Relaxed structures: NiCu3Al4

Biaxial strain was applied to NiCu3Al4 in the (110) plane. Positive strain is tensile. The atoms and the rest of the lattice relaxed, so that the only stress is the imposed one.

NiCu3Al4 (P4/mmm), -1.5% biaxial strain in the (110) plane, relaxed in PBEsol (VASP):
{"group": "Cmmm", "cell": {"a": 4.089, "b": 4.207, "c": 11.495}, "sites": [["Al", "4k", 0, 0, 0.1181], ["Al", "4k", 0, 0, 0.3729], ["Cu", "2c", 0, 0.5, 0.5], ["Cu", "4l", 0, 0.5, 0.2471], ["Ni", "2b", 0, 0.5, 0]]}

NiCu3Al4 (P4/mmm), -0.75% biaxial strain in the (110) plane, relaxed in PBEsol (VASP):
{"group": "Cmmm", "cell": {"a": 4.12, "b": 4.174, "c": 11.582}, "sites": [["Al", "4k", 0, 0, 0.1178], ["Al", "4k", 0, 0, 0.3727], ["Cu", "2c", 0, 0.5, 0.5], ["Cu", "4l", 0, 0.5, 0.2469], ["Ni", "2b", 0, 0.5, 0]]}

NiCu3Al4 (P4/mmm), +0.75% biaxial strain in the (110) plane, relaxed in PBEsol (VASP):
{"group": "Cmmm", "cell": {"a": 4.128, "b": 4.182, "c": 11.757}, "sites": [["Al", "4k", 0, 0, 0.1172], ["Al", "4k", 0, 0, 0.3726], ["Cu", "2c", 0, 0.5, 0.5], ["Cu", "4l", 0, 0.5, 0.2466], ["Ni", "2b", 0, 0.5, 0]]}

NiCu3Al4 (P4/mmm), +1.5% biaxial strain in the (110) plane, relaxed in PBEsol (VASP):
{"group": "Cmmm", "cell": {"a": 4.107, "b": 4.213, "c": 11.845}, "sites": [["Al", "4k", 0, 0, 0.117], ["Al", "4k", 0, 0, 0.3725], ["Cu", "2c", 0, 0.5, 0.5], ["Cu", "4l", 0, 0.5, 0.2465], ["Ni", "2b", 0, 0.5, 0]]}

NiCu3Al4 (P4/mmm), +1.5% biaxial strain in the (110) plane, other dimensions held, relaxed in PBEsol (VASP):
{"group": "Cmmm", "cell": {"a": 4.151, "b": 4.213, "c": 11.845}, "sites": [["Al", "4k", 0, 0, 0.1168], ["Al", "4k", 0, 0, 0.3724], ["Cu", "2c", 0, 0.5, 0.5], ["Cu", "4l", 0, 0.5, 0.2463], ["Ni", "2b", 0, 0.5, 0]]}
